Relaxed structures: Pd5SnTe2

One point defect at a time was put into a sheet of Pd5SnTe2: Te-on-Pd antisite (12-fold site); Pd vacancy (10-fold site); Pd-on-Sn antisite. The perfect cell has 32 atoms. Its lattice was held, and the atoms relaxed.

A sheet of Pd5SnTe2, relaxed in r2SCAN:
32
Lattice="8.1085 0 0 0 8.1085 0 0 0 20.5517" pbc="T T F"
Te 0 0 6.63
Te 4.054 0 6.63
Te 0 4.054 6.63
Te 4.054 4.054 6.63
Pd 2.027 0 8.326
Pd 6.081 0 8.326
Pd 0 2.027 8.326
Pd 4.054 2.027 8.326
Pd 2.027 4.054 8.326
Pd 6.081 4.054 8.326
Pd 0 6.081 8.326
Pd 4.054 6.081 8.326
Pd 0 0 10.276
Pd 4.054 0 10.276
Sn 2.027 2.027 10.276
Sn 6.081 2.027 10.276
Pd 0 4.054 10.276
Pd 4.054 4.054 10.276
Sn 2.027 6.081 10.276
Sn 6.081 6.081 10.276
Pd 2.027 0 12.226
Pd 6.081 0 12.226
Pd 0 2.027 12.226
Pd 4.054 2.027 12.226
Pd 2.027 4.054 12.226
Pd 6.081 4.054 12.226
Pd 0 6.081 12.226
Pd 4.054 6.081 12.226
Te 0 0 13.921
Te 4.054 0 13.921
Te 0 4.054 13.921
Te 4.054 4.054 13.921

A sheet of Pd5SnTe2, relaxed in PBEsol:
32
Lattice="8.0157 0 0 0 8.0157 0 0 0 20.5517" pbc="T T F"
Te 0 0 6.631
Te 4.008 0 6.631
Te 0 4.008 6.631
Te 4.008 4.008 6.631
Pd 2.004 0 8.323
Pd 6.012 0 8.323
Pd 0 2.004 8.323
Pd 4.008 2.004 8.323
Pd 2.004 4.008 8.323
Pd 6.012 4.008 8.323
Pd 0 6.012 8.323
Pd 4.008 6.012 8.323
Pd 0 0 10.276
Pd 4.008 0 10.276
Sn 2.004 2.004 10.276
Sn 6.012 2.004 10.276
Pd 0 4.008 10.276
Pd 4.008 4.008 10.276
Sn 2.004 6.012 10.276
Sn 6.012 6.012 10.276
Pd 2.004 0 12.228
Pd 6.012 0 12.228
Pd 0 2.004 12.228
Pd 4.008 2.004 12.228
Pd 2.004 4.008 12.228
Pd 6.012 4.008 12.228
Pd 0 6.012 12.228
Pd 4.008 6.012 12.228
Te 0 0 13.921
Te 4.008 0 13.921
Te 0 4.008 13.921
Te 4.008 4.008 13.921

A sheet of Pd5SnTe2, relaxed in r2SCAN+D3(BJ):
32
Lattice="8.0323 0 0 0 8.0323 0 0 0 20.5517" pbc="T T F"
Te 0 0 6.606
Te 4.016 0 6.606
Te 0 4.016 6.606
Te 4.016 4.016 6.606
Pd 2.008 0 8.318
Pd 6.024 0 8.318
Pd 0 2.008 8.318
Pd 4.016 2.008 8.318
Pd 2.008 4.016 8.318
Pd 6.024 4.016 8.318
Pd 0 6.024 8.318
Pd 4.016 6.024 8.318
Pd 0 0 10.276
Pd 4.016 0 10.276
Sn 2.008 2.008 10.276
Sn 6.024 2.008 10.276
Pd 0 4.016 10.276
Pd 4.016 4.016 10.276
Sn 2.008 6.024 10.276
Sn 6.024 6.024 10.276
Pd 2.008 0 12.234
Pd 6.024 0 12.234
Pd 0 2.008 12.234
Pd 4.016 2.008 12.234
Pd 2.008 4.016 12.234
Pd 6.024 4.016 12.234
Pd 0 6.024 12.234
Pd 4.016 6.024 12.234
Te 0 0 13.945
Te 4.016 0 13.945
Te 0 4.016 13.945
Te 4.016 4.016 13.945

A neutral Te-on-Pd antisite (12-fold site) in a sheet of Pd5SnTe2, 32-atom cell, relaxed in r2SCAN:
32
Lattice="8.1085 0 0 0 8.1085 0 0 0 20.5517" pbc="T T F"
Te 4.054 4.054 6.546
Te 0 0 6.601
Te 4.054 0 6.592
Te 0 4.054 6.592
Pd 2.064 0 8.315
Pd 6.045 0 8.315
Pd 4.054 2.045 8.256
Pd 0 2.064 8.315
Pd 2.045 4.054 8.256
Pd 6.064 4.054 8.256
Pd 0 6.045 8.315
Pd 4.054 6.064 8.256
Te 0 0 10.276
Pd 4.054 0 10.276
Sn 2.145 2.145 10.276
Sn 5.963 2.145 10.276
Pd 0 4.054 10.276
Pd 4.054 4.054 10.276
Sn 2.145 5.963 10.276
Sn 5.963 5.963 10.276
Pd 2.064 0 12.236
Pd 6.045 0 12.236
Pd 0 2.064 12.236
Pd 0 6.045 12.236
Pd 4.054 2.045 12.295
Pd 2.045 4.054 12.295
Pd 6.064 4.054 12.295
Pd 4.054 6.064 12.295
Te 0 0 13.951
Te 4.054 0 13.96
Te 0 4.054 13.96
Te 4.054 4.054 14.006

A neutral Te-on-Pd antisite (12-fold site) in a sheet of Pd5SnTe2, 32-atom cell, relaxed in PBEsol:
32
Lattice="8.0157 0 0 0 8.0157 0 0 0 20.5517" pbc="T T F"
Te 0 0 6.627
Te 4.008 0 6.569
Te 0 4.008 6.569
Te 4.008 4.008 6.551
Pd 4.008 2.014 8.244
Pd 2.014 4.008 8.244
Pd 6.001 4.008 8.244
Pd 4.008 6.001 8.244
Pd 2.044 0 8.323
Pd 5.972 0 8.323
Pd 0 2.044 8.323
Pd 0 5.972 8.323
Te 0 0 10.276
Pd 4.008 0 10.276
Sn 2.118 2.118 10.276
Sn 5.898 2.118 10.276
Pd 0 4.008 10.276
Pd 4.008 4.008 10.276
Sn 2.118 5.898 10.276
Sn 5.898 5.898 10.276
Pd 2.044 0 12.229
Pd 5.972 0 12.229
Pd 0 2.044 12.229
Pd 0 5.972 12.229
Pd 4.008 2.014 12.307
Pd 2.014 4.008 12.307
Pd 6.001 4.008 12.307
Pd 4.008 6.001 12.307
Te 0 0 13.925
Te 4.008 0 13.983
Te 0 4.008 13.983
Te 4.008 4.008 14.001

A neutral Pd vacancy (10-fold site) in a sheet of Pd5SnTe2, 32-atom cell, relaxed in r2SCAN:
31
Lattice="8.1085 0 0 0 8.1085 0 0 0 20.5517" pbc="T T F"
Te 0 0.007 6.642
Te 0 4.047 6.642
Te 4.054 0 6.673
Te 4.054 4.055 6.673
Pd 0 2.027 8.341
Pd 0 6.081 8.321
Pd 4.054 2.027 8.357
Pd 2.016 4.062 8.352
Pd 6.093 4.062 8.352
Pd 4.054 6.081 8.352
Pd 2.016 8.101 8.352
Pd 6.093 8.101 8.352
Pd 0 0.032 10.32
Sn 2.002 2.027 10.295
Sn 6.107 2.027 10.295
Pd 0 4.022 10.32
Pd 4.054 4.06 10.274
Sn 2.005 6.081 10.294
Sn 6.103 6.081 10.294
Pd 4.054 8.102 10.274
Pd 2.047 0.009 12.188
Pd 6.062 0.009 12.188
Pd 4.054 2.027 12.218
Pd 2.047 4.045 12.188
Pd 6.062 4.045 12.188
Pd 4.054 6.081 12.222
Pd 0 6.081 12.29
Te 0 0.235 13.727
Te 0 3.819 13.727
Te 4.054 4.059 13.915
Te 4.054 8.104 13.915

A neutral Pd vacancy (10-fold site) in a sheet of Pd5SnTe2, 32-atom cell, relaxed in PBEsol:
31
Lattice="8.0157 0 0 0 8.0157 0 0 0 20.5517" pbc="T T F"
Te 0 0.007 6.637
Te 0 4.001 6.637
Te 4.008 0.002 6.667
Te 4.008 4.006 6.667
Pd 0 2.004 8.333
Pd 1.993 4.014 8.346
Pd 6.023 4.014 8.346
Pd 0 6.012 8.318
Pd 4.008 6.012 8.343
Pd 1.993 8.01 8.346
Pd 6.023 8.01 8.346
Pd 4.008 2.004 8.354
Pd 0 0.029 10.318
Sn 1.976 2.004 10.309
Sn 6.04 2.004 10.309
Pd 0 3.979 10.318
Pd 4.008 4.012 10.273
Sn 1.982 6.012 10.293
Sn 6.033 6.012 10.293
Pd 4.008 8.012 10.273
Pd 4.008 2.004 12.236
Pd 2.03 4.013 12.197
Pd 5.986 4.013 12.197
Pd 4.008 6.012 12.229
Pd 2.03 8.01 12.197
Pd 5.986 8.01 12.197
Pd 0 6.012 12.313
Te 0 0.331 13.698
Te 0 3.677 13.698
Te 4.008 4.018 13.928
Te 4.008 8.005 13.928

A neutral Pd-on-Sn antisite in a sheet of Pd5SnTe2, 32-atom cell, relaxed in r2SCAN:
32
Lattice="8.1085 0 0 0 8.1085 0 0 0 20.5517" pbc="T T F"
Te 0.003 0.003 6.659
Te 4.051 0.003 6.659
Te 0.003 4.051 6.659
Te 4.051 4.051 6.659
Pd 2.027 0.041 8.346
Pd 6.081 0.01 8.327
Pd 0.041 2.027 8.346
Pd 4.013 2.027 8.346
Pd 2.027 4.013 8.346
Pd 6.081 4.044 8.327
Pd 0.01 6.081 8.327
Pd 4.044 6.081 8.327
Pd 0.001 0.001 10.276
Pd 4.053 0.001 10.276
Pd 2.027 2.027 10.276
Sn 6.081 2.027 10.276
Pd 0.001 4.053 10.276
Pd 4.053 4.053 10.276
Sn 2.027 6.081 10.276
Sn 6.081 6.081 10.276
Pd 2.027 0.041 12.206
Pd 6.081 0.01 12.225
Pd 0.041 2.027 12.206
Pd 4.013 2.027 12.206
Pd 2.027 4.013 12.206
Pd 6.081 4.044 12.225
Pd 0.01 6.081 12.225
Pd 4.044 6.081 12.225
Te 0.003 0.003 13.893
Te 4.051 0.003 13.893
Te 0.003 4.051 13.893
Te 4.051 4.051 13.893

A neutral Pd-on-Sn antisite in a sheet of Pd5SnTe2, 32-atom cell, relaxed in PBEsol:
32
Lattice="8.0157 0 0 0 8.0157 0 0 0 20.5517" pbc="T T F"
Te 0.003 0.003 6.653
Te 4.004 0.003 6.653
Te 0.003 4.004 6.653
Te 4.004 4.004 6.653
Pd 2.004 0.042 8.344
Pd 6.012 0.01 8.321
Pd 0.042 2.004 8.344
Pd 3.966 2.004 8.344
Pd 2.004 3.966 8.344
Pd 6.012 3.997 8.321
Pd 0.01 6.012 8.321
Pd 3.997 6.012 8.321
Pd 0.003 0.003 10.276
Pd 4.005 0.003 10.276
Pd 2.004 2.004 10.276
Sn 6.012 2.004 10.276
Pd 0.003 4.005 10.276
Pd 4.005 4.005 10.276
Sn 2.004 6.012 10.276
Sn 6.012 6.012 10.276
Pd 2.004 0.042 12.208
Pd 6.012 0.01 12.231
Pd 0.042 2.004 12.208
Pd 3.966 2.004 12.208
Pd 2.004 3.966 12.208
Pd 6.012 3.997 12.231
Pd 0.01 6.012 12.231
Pd 3.997 6.012 12.231
Te 0.003 0.003 13.899
Te 4.004 0.003 13.899
Te 0.003 4.004 13.899
Te 4.004 4.004 13.899

A neutral Pd-on-Sn antisite in a sheet of Pd5SnTe2, 32-atom cell, relaxed in r2SCAN+D3(BJ):
32
Lattice="8.0323 0 0 0 8.0323 0 0 0 20.5517" pbc="T T F"
Te 0.001 0.001 6.629
Te 4.015 0.001 6.629
Te 0.001 4.015 6.629
Te 4.015 4.015 6.629
Pd 2.008 0.04 8.333
Pd 6.024 0.01 8.316
Pd 0.04 2.008 8.333
Pd 3.976 2.008 8.333
Pd 2.008 3.976 8.333
Pd 6.024 4.006 8.316
Pd 0.01 6.024 8.316
Pd 4.006 6.024 8.316
Pd 0 0 10.276
Pd 4.016 0 10.276
Pd 2.008 2.008 10.276
Sn 6.024 2.008 10.276
Pd 0 4.016 10.276
Pd 4.016 4.016 10.276
Sn 2.008 6.024 10.276
Sn 6.024 6.024 10.276
Pd 2.008 0.04 12.218
Pd 6.024 0.01 12.236
Pd 0.04 2.008 12.218
Pd 3.976 2.008 12.218
Pd 2.008 3.976 12.218
Pd 6.024 4.006 12.236
Pd 0.01 6.024 12.236
Pd 4.006 6.024 12.236
Te 0.001 0.001 13.923
Te 4.015 0.001 13.923
Te 0.001 4.015 13.923
Te 4.015 4.015 13.923
